Computed properties of Cd8SeTe7 (Pmm2)

Cd8SeTe7 was modelled from Hg8SeTe7 (Pmm2; itself made from HgTe by substitution) by replacing Hg by Cd.

Method
VASP relaxed the cell in r2SCAN, with PBE PAW potentials (Se, Cd, Te), a 450 eV cutoff, Gaussian smearing of 0.02 eV. That geometry also served for the hybrid HSE06 (VASP). A copy was also relaxed with PBEsol (GPAW) and the machine-learned potential PET-OMat-S+D3(BJ).

Computing times, on virtual CPUs of a shared Intel Xeon server
Method | k-points | One run
r2SCAN (VASP) | 6×3×2 | not given
PBEsol (GPAW) | 6×3×2 | 2.6 min on 6 CPUs
LAK (VASP) | 6×3×2 | not given
HSE06 (VASP) | 3×2×1 | not given
PET-OMat-S+D3(BJ) | n/a | under 1 s on 1 CPU
One run is the wall time to compute the 16-atom cell from scratch, at fixed geometry with those k-points, plus any analysis of its bands, orbitals and charges, which differs between methods.

Spin-orbit coupling is left out of the properties listed below, though the crystal holds Te.

Structure
The crystal is orthorhombic, Pmm2 (No. 25), with a = 4.604 Å, b = 9.210 Å, c = 12.982 Å. Its sites are Se 1d (1/2, 1/2, 0.3760); Te 1c (1/2, 0, 0.3738), 2g (0, 0.254, 0.6203), 1c (1/2, 0, 0.8754), 1d (1/2, 1/2, 0.8746), 2g (0, 0.253, 0.1297); Cd 1a (0, 0, 0.0043), 2h (1/2, 0.261, 0.2568), 1a (0, 0, 0.4995), 1b (0, 1/2, 0.4872), 2h (1/2, 0.251, 0.7475), 1b (0, 1/2, 0.0006).

Properties
Property | r2SCAN | HSE06 | PBEsol | PET-OMat-S+D3(BJ)
Band gap (eV) | 1.02 | 1.38 | 0.55 | n/a
Formation energy (eV/atom) | −0.582 | n/a | −0.398 | −0.373
Volume per atom (Å³) | 34.41 | n/a | 33.08 | 33.91
Bulk modulus (GPa) | n/a | n/a | n/a | 41
Harmonic-mean electron mass (m_e) | 0.090 | n/a | 0.053 | n/a
Harmonic-mean hole mass (m_e) | 0.24 | n/a | 0.14 | n/a

In r2SCAN the gap is direct; the valence edge is mainly Te p; the conduction edge is mainly Cd s and Te s.

Stability
At 0 K, PET-OMat-S+D3(BJ) finds no imaginary vibration in a supercell of 32 atoms.